Trigonal MoRu3Si4 from first principles

MoRu3Si4 was modelled from WRu3Ge4 (R3; itself made from RuGe by substitution) by replacing Ge by Si, then replacing W by Mo.

Method
We optimised the atoms and lattice with plane-wave r2SCAN in our DFT code, keeping the symmetry. For comparison we relaxed it with the hybrid HSE06 (our DFT code), PBEsol (our DFT code) and the machine-learned potential SevenNet-l3i5.

Computing times, on virtual CPUs of a shared AMD EPYC server
Method | k-points | One run
r2SCAN (our DFT code) | 8×8×8 | 83 s on 1 CPU
r2SCAN (VASP) | 8×8×8 | not given
PBEsol (our DFT code) | 8×8×8 | 47 s on 1 CPU
r2SCAN+SOC (our DFT code) | 8×8×8 | 3.4 min on 2 CPUs
HSE06 (our DFT code) | 7×7×7 | 3.1 min on 4 CPUs
HISS (our DFT code) | 7×7×7 | 3 min on 4 CPUs
SevenNet-l3i5 | n/a | under 1 s on 1 CPU
One run is the wall time to compute the 8-atom cell from scratch, at fixed geometry with those k-points, plus any analysis of its bands, orbitals and charges, which differs between methods.

HSE06 tends to make a metal's bands too wide and its moments too large, so a GGA is often nearer to measurement. The density of states is a broadened average over interpolated bands, and can be 20% or more from the value at the Fermi level itself.

Structure
The crystal is trigonal (R3). Its primitive cell in POSCAR format:
MoRu3Si4
1.0
3.346 1.9318 -2.7425
0 -3.8636 -2.7425
-3.346 1.9318 -2.7425
Si Ru Mo
4 3 1
Direct
0.0855 0.0855 0.0855
0.4137 0.903 0.5985
0.903 0.5985 0.4137
0.5985 0.4137 0.903
0.1205 0.6133 0.8834
0.6133 0.8834 0.1205
0.8834 0.1205 0.6133
0.3822 0.3822 0.3822

Properties
Property | r2SCAN | HSE06 | PBEsol | SevenNet-l3i5
Formation energy (eV/atom) | −0.542 | −0.674 | −0.611 | −0.607
Volume per atom (Å³) | 13.30 | 13.13 | 13.16 | 13.61
Bulk modulus (GPa) | n/a | 237 | 232 | 151
Density of states at E_F (states/eV per atom) | 0.59 | 0.39 | 0.62 | n/a
Shear modulus (GPa) | n/a | 99 | 104 | 60
Debye temperature from elasticity (K) | n/a | 494 | 506 | 389
Highest phonon at Γ (cm⁻¹) | 432 | 448 | 435 | 391

It has no band gap in r2SCAN, and the states at the Fermi level are mainly Ru d and Mo d. It has none in HSE06 or HISS either.

Stability
At 0 K, r2SCAN finds no imaginary vibration at the zone centre.